Orthorhombic Mg2HgZnTe2Se2 from first principles

This crystal was modelled from Cd2HgZnTe4 (Pmm2; itself made from CdZnSe2 by substitution) by replacing Cd by Mg, then replacing 50% of the Te by Se in an ordered pattern.

How was it computed?
Structure relaxed by r2SCAN in our DFT code. Also run on that structure: the hybrid HSE06 (VASP). Relaxed separately: PBEsol (VASP).

Computing times, on virtual CPUs of a shared AMD EPYC server
Method | k-points | One run
r2SCAN (our DFT code) | 5×3×4 | 63 s on 1 CPU
PBEsol (VASP) | 5×3×4 | not given
r2SCAN+D3(BJ) (our DFT code) | 5×3×4 | 42 s on 1 CPU
mBEEF (VASP) | 5×3×4 | not given
HSE06 (VASP) | 3×2×2 | not given
RS-DDH (VASP) | 3×2×2 | not given
One run is the wall time to compute the 8-atom cell from scratch, at fixed geometry with those k-points, plus any analysis of its bands, orbitals and charges, which differs between methods. One run of RS-DDH (VASP) leaves out the run for its permittivity.

Spin-orbit coupling is left out of the properties listed below, though the crystal holds Hg and Te.

What does the calculation predict?
Property | r2SCAN | HSE06 | PBEsol
Band gap (eV) | 1.35 | 1.78 | 0.82
Formation energy (eV/atom) | −0.828 | n/a | −0.651
Volume per atom (Å³) | 29.33 | n/a | 28.90
Bulk modulus (GPa) | n/a | n/a | 45
Harmonic-mean electron mass (m_e) | 0.141 | n/a | 0.099
Mean electronic permittivity | 6.57 | n/a | n/a

In r2SCAN the gap is direct; the valence edge is mainly Te p and Se p.

What is known of its stability?
At 0 K, r2SCAN finds a vibration that is very soft or unstable, though LDA in our DFT code finds no imaginary vibration at the zone centre. Its r2SCAN energy of mixing from Mg2HgZnTe4 and Mg2HgZnSe4 in the Pmm2 structure is +19 meV/atom.

Where are the atoms?
The crystal is orthorhombic (Pmm2). Its primitive cell in POSCAR format:
Mg2HgZnTe2Se2
1.0
0 0 4.3531
8.7994 0 0
0 6.1248 0
Zn Mg Te Se Hg
1 2 2 2 1
Direct
0.5 0.5 0.5196
0 0.7434 0.9758
0 0.2566 0.9758
0.5 0.7356 0.256
0.5 0.2644 0.256
0 0 0.7739
0 0.5 0.7344
0.5 0 0.5086